Relaxed structures: Nb3Si

In Nb3Si, one Nb atom in 24 was replaced by Cd, Sn or Sb. All runs used one cell of 32 atoms, in which the atoms and the lattice relaxed.

Nb3Si (Pm-3n), relaxed in r2SCAN+D3(BJ)-ATM:
{"group": "Pm-3n", "cell": {"a": 5.082}, "sites": [["Nb", "6c", 0, 0.5, 0.25], ["Si", "2a", 0, 0, 0]]}

Cd substituting for Nb in Nb3Si (Pm-3n), 1 in 24, relaxed in r2SCAN:
{"group": "I-4m2", "cell": {"a": 10.191, "c": 10.272}, "sites": [["Cd", "2d", 0, 0.5, 0.75], ["Nb", "2a", 0, 0, 0], ["Nb", "2b", 0, 0, 0.5], ["Nb", "2c", 0, 0.5, 0.25], ["Nb", "4e", 0, 0, 0.2491], ["Nb", "4f", 0, 0.5, 0.0106], ["Nb", "16j", 0.1239, 0.2492, 0.6226], ["Nb", "16j", 0.1269, 0.2493, 0.1262], ["Si", "8i", 0, 0.2409, 0.8834], ["Si", "8i", 0, 0.2469, 0.3752]]}

Cd substituting for Nb in Nb3Si (Pm-3n), 1 in 24, relaxed in PBEsol:
{"group": "I-4m2", "cell": {"a": 10.117, "c": 10.198}, "sites": [["Cd", "2d", 0, 0.5, 0.75], ["Nb", "2a", 0, 0, 0], ["Nb", "2b", 0, 0, 0.5], ["Nb", "2c", 0, 0.5, 0.25], ["Nb", "4e", 0, 0, 0.249], ["Nb", "4f", 0, 0.5, 0.0104], ["Nb", "16j", 0.1238, 0.2494, 0.6231], ["Nb", "16j", 0.1266, 0.2494, 0.126], ["Si", "8i", 0, 0.2413, 0.883], ["Si", "8i", 0, 0.2471, 0.3751]]}

Cd substituting for Nb in Nb3Si (Pm-3n), 1 in 24, relaxed in r2SCAN+D3(BJ)-ATM:
{"group": "I-4m2", "cell": {"a": 10.155, "c": 10.237}, "sites": [["Cd", "2d", 0, 0.5, 0.75], ["Nb", "2a", 0, 0, 0], ["Nb", "2b", 0, 0, 0.5], ["Nb", "2c", 0, 0.5, 0.25], ["Nb", "4e", 0, 0, 0.249], ["Nb", "4f", 0, 0.5, 0.0104], ["Nb", "16j", 0.1238, 0.2491, 0.6227], ["Nb", "16j", 0.127, 0.2494, 0.1262], ["Si", "8i", 0, 0.2413, 0.8831], ["Si", "8i", 0, 0.247, 0.3751]]}

Cd substituting for Nb in Nb3Si (Pm-3n), 1 in 24, relaxed in HSE06:
{"group": "I-4m2", "cell": {"a": 10.16, "c": 10.237}, "sites": [["Cd", "2d", 0, 0.5, 0.75], ["Nb", "2a", 0, 0, 0], ["Nb", "2b", 0, 0, 0.5], ["Nb", "2c", 0, 0.5, 0.25], ["Nb", "4e", 0, 0, 0.2492], ["Nb", "4f", 0, 0.5, 0.012], ["Nb", "16j", 0.1242, 0.249, 0.6217], ["Nb", "16j", 0.1278, 0.2492, 0.1268], ["Si", "8i", 0, 0.24, 0.8848], ["Si", "8i", 0, 0.246, 0.3757]]}

Cd substituting for Nb in Nb3Si (Pm-3n), 1 in 24, relaxed in HISS:
{"group": "I-4m2", "cell": {"a": 10.152, "c": 10.217}, "sites": [["Cd", "2d", 0, 0.5, 0.75], ["Nb", "2a", 0, 0, 0], ["Nb", "2b", 0, 0, 0.5], ["Nb", "2c", 0, 0.5, 0.25], ["Nb", "4e", 0, 0, 0.2497], ["Nb", "4f", 0, 0.5, 0.0117], ["Nb", "16j", 0.1245, 0.2489, 0.6218], ["Nb", "16j", 0.1279, 0.2493, 0.1267], ["Si", "8i", 0, 0.2395, 0.8849], ["Si", "8i", 0, 0.2459, 0.3761]]}

Sn substituting for Nb in Nb3Si (Pm-3n), 1 in 24, relaxed in r2SCAN:
{"group": "I-4m2", "cell": {"a": 10.215, "c": 10.273}, "sites": [["Nb", "2a", 0, 0, 0], ["Nb", "2b", 0, 0, 0.5], ["Nb", "2c", 0, 0.5, 0.25], ["Nb", "4e", 0, 0, 0.2516], ["Nb", "4f", 0, 0.5, 0.0099], ["Nb", "16j", 0.1245, 0.2498, 0.6236], ["Nb", "16j", 0.1261, 0.2499, 0.1254], ["Si", "8i", 0, 0.2355, 0.884], ["Si", "8i", 0, 0.2471, 0.375], ["Sn", "2d", 0, 0.5, 0.75]]}

Sn substituting for Nb in Nb3Si (Pm-3n), 1 in 24, relaxed in PBEsol:
{"group": "I-4m2", "cell": {"a": 10.139, "c": 10.203}, "sites": [["Nb", "2a", 0, 0, 0], ["Nb", "2b", 0, 0, 0.5], ["Nb", "2c", 0, 0.5, 0.25], ["Nb", "4e", 0, 0, 0.2513], ["Nb", "4f", 0, 0.5, 0.0099], ["Nb", "16j", 0.1243, 0.2499, 0.6238], ["Nb", "16j", 0.1259, 0.2498, 0.1255], ["Si", "8i", 0, 0.2363, 0.8839], ["Si", "8i", 0, 0.2474, 0.3748], ["Sn", "2d", 0, 0.5, 0.75]]}

Sn substituting for Nb in Nb3Si (Pm-3n), 1 in 24, relaxed in r2SCAN+D3(BJ)-ATM:
{"group": "I-4m2", "cell": {"a": 10.179, "c": 10.238}, "sites": [["Nb", "2a", 0, 0, 0], ["Nb", "2b", 0, 0, 0.5], ["Nb", "2c", 0, 0.5, 0.25], ["Nb", "4e", 0, 0, 0.2516], ["Nb", "4f", 0, 0.5, 0.0098], ["Nb", "16j", 0.1244, 0.2498, 0.6235], ["Nb", "16j", 0.1263, 0.2498, 0.1256], ["Si", "8i", 0, 0.2361, 0.884], ["Si", "8i", 0, 0.2472, 0.3749], ["Sn", "2d", 0, 0.5, 0.75]]}

Sn substituting for Nb in Nb3Si (Pm-3n), 1 in 24, relaxed in HSE06:
{"group": "I-4m2", "cell": {"a": 10.186, "c": 10.233}, "sites": [["Nb", "2a", 0, 0, 0], ["Nb", "2b", 0, 0, 0.5], ["Nb", "2c", 0, 0.5, 0.25], ["Nb", "4e", 0, 0, 0.2519], ["Nb", "4f", 0, 0.5, 0.0107], ["Nb", "16j", 0.1248, 0.2496, 0.6232], ["Nb", "16j", 0.1265, 0.2499, 0.1253], ["Si", "8i", 0, 0.2343, 0.8846], ["Si", "8i", 0, 0.2463, 0.3755], ["Sn", "2d", 0, 0.5, 0.75]]}

Sn substituting for Nb in Nb3Si (Pm-3n), 1 in 24, relaxed in HISS:
{"group": "I-4m2", "cell": {"a": 10.182, "c": 10.208}, "sites": [["Nb", "2a", 0, 0, 0], ["Nb", "2b", 0, 0, 0.5], ["Nb", "2c", 0, 0.5, 0.25], ["Nb", "4e", 0, 0, 0.2521], ["Nb", "4f", 0, 0.5, 0.0107], ["Nb", "16j", 0.1251, 0.2494, 0.6231], ["Nb", "16j", 0.1267, 0.25, 0.1253], ["Si", "8i", 0, 0.2339, 0.8845], ["Si", "8i", 0, 0.2462, 0.3758], ["Sn", "2d", 0, 0.5, 0.75]]}

Sb substituting for Nb in Nb3Si (Pm-3n), 1 in 24, relaxed in r2SCAN:
{"group": "I-4m2", "cell": {"a": 10.229, "c": 10.257}, "sites": [["Nb", "2a", 0, 0, 0], ["Nb", "2b", 0, 0, 0.5], ["Nb", "2c", 0, 0.5, 0.25], ["Nb", "4e", 0, 0, 0.2526], ["Nb", "4f", 0, 0.5, 0.0095], ["Nb", "16j", 0.1249, 0.2498, 0.6243], ["Nb", "16j", 0.1257, 0.2501, 0.1249], ["Sb", "2d", 0, 0.5, 0.75], ["Si", "8i", 0, 0.2329, 0.8837], ["Si", "8i", 0, 0.2472, 0.375]]}

Sb substituting for Nb in Nb3Si (Pm-3n), 1 in 24, relaxed in PBEsol:
{"group": "I-4m2", "cell": {"a": 10.152, "c": 10.189}, "sites": [["Nb", "2a", 0, 0, 0], ["Nb", "2b", 0, 0, 0.5], ["Nb", "2c", 0, 0.5, 0.25], ["Nb", "4e", 0, 0, 0.2522], ["Nb", "4f", 0, 0.5, 0.0093], ["Nb", "16j", 0.1248, 0.25, 0.6244], ["Nb", "16j", 0.1256, 0.2501, 0.125], ["Sb", "2d", 0, 0.5, 0.75], ["Si", "8i", 0, 0.234, 0.8835], ["Si", "8i", 0, 0.2476, 0.3748]]}

Sb substituting for Nb in Nb3Si (Pm-3n), 1 in 24, relaxed in r2SCAN+D3(BJ)-ATM:
{"group": "I-4m2", "cell": {"a": 10.193, "c": 10.221}, "sites": [["Nb", "2a", 0, 0, 0], ["Nb", "2b", 0, 0, 0.5], ["Nb", "2c", 0, 0.5, 0.25], ["Nb", "4e", 0, 0, 0.2525], ["Nb", "4f", 0, 0.5, 0.0092], ["Nb", "16j", 0.1248, 0.2498, 0.6241], ["Nb", "16j", 0.126, 0.25, 0.1251], ["Sb", "2d", 0, 0.5, 0.75], ["Si", "8i", 0, 0.2335, 0.8838], ["Si", "8i", 0, 0.2474, 0.3749]]}

Sb substituting for Nb in Nb3Si (Pm-3n), 1 in 24, relaxed in HSE06:
{"group": "I-4m2", "cell": {"a": 10.201, "c": 10.211}, "sites": [["Nb", "2a", 0, 0, 0], ["Nb", "2b", 0, 0, 0.5], ["Nb", "2c", 0, 0.5, 0.25], ["Nb", "4e", 0, 0, 0.2527], ["Nb", "4f", 0, 0.5, 0.0107], ["Nb", "16j", 0.1252, 0.2497, 0.6241], ["Nb", "16j", 0.1259, 0.2499, 0.1246], ["Sb", "2d", 0, 0.5, 0.75], ["Si", "8i", 0, 0.2318, 0.884], ["Si", "8i", 0, 0.2465, 0.3755]]}

Sb substituting for Nb in Nb3Si (Pm-3n), 1 in 24, relaxed in HISS:
{"group": "I-4m2", "cell": {"a": 10.196, "c": 10.187}, "sites": [["Nb", "2a", 0, 0, 0], ["Nb", "2b", 0, 0, 0.5], ["Nb", "2c", 0, 0.5, 0.25], ["Nb", "4e", 0, 0, 0.2528], ["Nb", "4f", 0, 0.5, 0.0106], ["Nb", "16j", 0.1253, 0.2494, 0.6239], ["Nb", "16j", 0.1261, 0.2499, 0.1246], ["Sb", "2d", 0, 0.5, 0.75], ["Si", "8i", 0, 0.2315, 0.8842], ["Si", "8i", 0, 0.2463, 0.3757]]}
